Relaxed structures: Cu2HgSiS2Se2

In Cu2HgSiS2Se2, one Si atom in 4 was replaced by Fe, Ge or In. All runs used one cell of 32 atoms, in which the atoms and the lattice relaxed.

Cu2HgSiS2Se2 (Fmm2), relaxed in r2SCAN+rVV10:
{"group": "Fmm2", "cell": {"a": 7.879, "b": 7.937, "c": 10.51}, "sites": [["Cu", "8b", 0.25, 0.25, 0.4996], ["Hg", "4a", 0, 0, 0.7634], ["S", "8d", 0.2172, 0, 0.3958], ["Se", "8c", 0, 0.2203, 0.1313], ["Si", "4a", 0, 0, 0.272]]}

Fe substituting for Si in Cu2HgSiS2Se2 (Fmm2), 1 in 4, spin-polarized, relaxed in r2SCAN:
{"group": "Imm2", "cell": {"a": 7.932, "b": 15.83, "c": 10.667}, "sites": [["Cu", "8e", 0.2481, 0.3775, 0.0025], ["Cu", "8e", 0.2481, 0.3718, 0.4963], ["Fe", "2a", 0, 0, 0.2203], ["Hg", "2a", 0, 0, 0.7383], ["Hg", "2b", 0, 0.5, 0.7549], ["Hg", "4d", 0, 0.2431, 0.2283], ["S", "4d", 0, 0.1129, 0.093], ["S", "4d", 0, 0.1425, 0.6074], ["S", "4d", 0, 0.3603, 0.6073], ["S", "4d", 0, 0.3908, 0.11], ["Se", "4c", 0.2168, 0, 0.3745], ["Se", "4c", 0.2199, 0.5, 0.3699], ["Se", "8e", 0.2235, 0.253, 0.8668], ["Si", "2b", 0, 0.5, 0.2302], ["Si", "4d", 0, 0.2517, 0.7289]]}

Fe substituting for Si in Cu2HgSiS2Se2 (Fmm2), 1 in 4, spin-polarized, relaxed in PBEsol:
{"group": "Imm2", "cell": {"a": 7.859, "b": 15.672, "c": 10.559}, "sites": [["Cu", "8e", 0.2489, 0.3717, 0.4985], ["Cu", "8e", 0.2491, 0.3778, 0.0011], ["Fe", "2a", 0, 0, 0.2194], ["Hg", "2a", 0, 0, 0.7361], ["Hg", "2b", 0, 0.5, 0.7569], ["Hg", "4d", 0, 0.2457, 0.2246], ["S", "4d", 0, 0.1117, 0.0957], ["S", "4d", 0, 0.1408, 0.6055], ["S", "4d", 0, 0.3613, 0.607], ["S", "4d", 0, 0.3909, 0.1059], ["Se", "4c", 0.2115, 0, 0.3718], ["Se", "4c", 0.2223, 0.5, 0.3726], ["Se", "8e", 0.2262, 0.2528, 0.869], ["Si", "2b", 0, 0.5, 0.2315], ["Si", "4d", 0, 0.2512, 0.7298]]}

Fe substituting for Si in Cu2HgSiS2Se2 (Fmm2), 1 in 4, spin-polarized, relaxed in r2SCAN+rVV10:
{"group": "Imm2", "cell": {"a": 7.902, "b": 15.752, "c": 10.606}, "sites": [["Cu", "8e", 0.2477, 0.3719, 0.4963], ["Cu", "8e", 0.2481, 0.3773, 0.0027], ["Fe", "2a", 0, 0, 0.2204], ["Hg", "2a", 0, 0, 0.7369], ["Hg", "2b", 0, 0.5, 0.7542], ["Hg", "4d", 0, 0.2434, 0.2276], ["S", "4d", 0, 0.1129, 0.0926], ["S", "4d", 0, 0.1424, 0.607], ["S", "4d", 0, 0.3608, 0.6072], ["S", "4d", 0, 0.3906, 0.1096], ["Se", "4c", 0.2167, 0, 0.3748], ["Se", "4c", 0.2207, 0.5, 0.3702], ["Se", "8e", 0.2242, 0.2531, 0.8673], ["Si", "2b", 0, 0.5, 0.2306], ["Si", "4d", 0, 0.2518, 0.7294]]}

Ge substituting for Si in Cu2HgSiS2Se2 (Fmm2), 1 in 4, relaxed in r2SCAN:
{"group": "Imm2", "cell": {"a": 7.976, "b": 15.861, "c": 10.627}, "sites": [["Cu", "8e", 0.2488, 0.3738, 0.4975], ["Cu", "8e", 0.249, 0.3746, 0.0029], ["Ge", "2a", 0, 0, 0.2293], ["Hg", "2a", 0, 0, 0.7381], ["Hg", "2b", 0, 0.5, 0.7373], ["Hg", "4d", 0, 0.2475, 0.2353], ["S", "4d", 0, 0.1119, 0.0971], ["S", "4d", 0, 0.1424, 0.6058], ["S", "4d", 0, 0.3589, 0.604], ["S", "4d", 0, 0.3911, 0.1073], ["Se", "4c", 0.2196, 0.5, 0.3681], ["Se", "4c", 0.2269, 0, 0.375], ["Se", "8e", 0.2206, 0.2512, 0.8671], ["Si", "2b", 0, 0.5, 0.2283], ["Si", "4d", 0, 0.251, 0.7278]]}

Ge substituting for Si in Cu2HgSiS2Se2 (Fmm2), 1 in 4, relaxed in PBEsol:
{"group": "Imm2", "cell": {"a": 7.901, "b": 15.709, "c": 10.587}, "sites": [["Cu", "8e", 0.2485, 0.3739, 0.4976], ["Cu", "8e", 0.2491, 0.3744, 0.0033], ["Ge", "2a", 0, 0, 0.2304], ["Hg", "2a", 0, 0, 0.7352], ["Hg", "2b", 0, 0.5, 0.7354], ["Hg", "4d", 0, 0.2477, 0.2328], ["S", "4d", 0, 0.1129, 0.0956], ["S", "4d", 0, 0.1414, 0.6047], ["S", "4d", 0, 0.36, 0.6028], ["S", "4d", 0, 0.39, 0.106], ["Se", "4c", 0.2221, 0.5, 0.3697], ["Se", "4c", 0.2295, 0, 0.377], ["Se", "8e", 0.2231, 0.2512, 0.8689], ["Si", "2b", 0, 0.5, 0.2293], ["Si", "4d", 0, 0.2511, 0.7289]]}

Ge substituting for Si in Cu2HgSiS2Se2 (Fmm2), 1 in 4, relaxed in r2SCAN+rVV10:
{"group": "Imm2", "cell": {"a": 7.947, "b": 15.78, "c": 10.565}, "sites": [["Cu", "8e", 0.2487, 0.374, 0.4977], ["Cu", "8e", 0.2491, 0.3745, 0.0031], ["Ge", "2a", 0, 0, 0.2299], ["Hg", "2a", 0, 0, 0.7368], ["Hg", "2b", 0, 0.5, 0.7362], ["Hg", "4d", 0, 0.2476, 0.2346], ["S", "4d", 0, 0.112, 0.0969], ["S", "4d", 0, 0.1421, 0.6055], ["S", "4d", 0, 0.3591, 0.6036], ["S", "4d", 0, 0.3908, 0.107], ["Se", "4c", 0.2203, 0.5, 0.3685], ["Se", "4c", 0.2276, 0, 0.3753], ["Se", "8e", 0.2212, 0.2512, 0.8676], ["Si", "2b", 0, 0.5, 0.2288], ["Si", "4d", 0, 0.2509, 0.7283]]}

In substituting for Si in Cu2HgSiS2Se2 (Fmm2), 1 in 4, relaxed in r2SCAN:
{"group": "Imm2", "cell": {"a": 7.971, "b": 15.868, "c": 10.81}, "sites": [["Cu", "8e", 0.2427, 0.371, 0.4906], ["Cu", "8e", 0.2469, 0.3741, 0.0082], ["Hg", "2a", 0, 0, 0.7383], ["Hg", "2b", 0, 0.5, 0.7477], ["Hg", "4d", 0, 0.2416, 0.2291], ["In", "2a", 0, 0, 0.2259], ["S", "4d", 0, 0.1199, 0.0811], ["S", "4d", 0, 0.1439, 0.6092], ["S", "4d", 0, 0.361, 0.6046], ["S", "4d", 0, 0.3897, 0.1153], ["Se", "4c", 0.2201, 0.5, 0.3686], ["Se", "4c", 0.2354, 0, 0.3876], ["Se", "8e", 0.2238, 0.2549, 0.8645], ["Si", "2b", 0, 0.5, 0.2309], ["Si", "4d", 0, 0.2535, 0.7286]]}

In substituting for Si in Cu2HgSiS2Se2 (Fmm2), 1 in 4, relaxed in PBEsol:
{"group": "Imm2", "cell": {"a": 7.895, "b": 15.692, "c": 10.769}, "sites": [["Cu", "8e", 0.2426, 0.3711, 0.4907], ["Cu", "8e", 0.2471, 0.374, 0.0088], ["Hg", "2a", 0, 0, 0.7352], ["Hg", "2b", 0, 0.5, 0.7441], ["Hg", "4d", 0, 0.2423, 0.2278], ["In", "2a", 0, 0, 0.2269], ["S", "4d", 0, 0.1204, 0.0803], ["S", "4d", 0, 0.1429, 0.6078], ["S", "4d", 0, 0.3622, 0.6031], ["S", "4d", 0, 0.3886, 0.1138], ["Se", "4c", 0.2227, 0.5, 0.3701], ["Se", "4c", 0.2377, 0, 0.3886], ["Se", "8e", 0.2263, 0.2551, 0.8664], ["Si", "2b", 0, 0.5, 0.2319], ["Si", "4d", 0, 0.2536, 0.7296]]}

In substituting for Si in Cu2HgSiS2Se2 (Fmm2), 1 in 4, relaxed in r2SCAN+rVV10:
{"group": "Imm2", "cell": {"a": 7.94, "b": 15.782, "c": 10.752}, "sites": [["Cu", "8e", 0.2422, 0.3711, 0.4904], ["Cu", "8e", 0.2468, 0.3739, 0.0087], ["Hg", "2a", 0, 0, 0.7368], ["Hg", "2b", 0, 0.5, 0.7466], ["Hg", "4d", 0, 0.2415, 0.2285], ["In", "2a", 0, 0, 0.2263], ["S", "4d", 0, 0.1197, 0.0803], ["S", "4d", 0, 0.1438, 0.6089], ["S", "4d", 0, 0.3614, 0.6044], ["S", "4d", 0, 0.3894, 0.1152], ["Se", "4c", 0.2209, 0.5, 0.3689], ["Se", "4c", 0.2359, 0, 0.388], ["Se", "8e", 0.2246, 0.255, 0.865], ["Si", "2b", 0, 0.5, 0.2313], ["Si", "4d", 0, 0.2536, 0.7292]]}
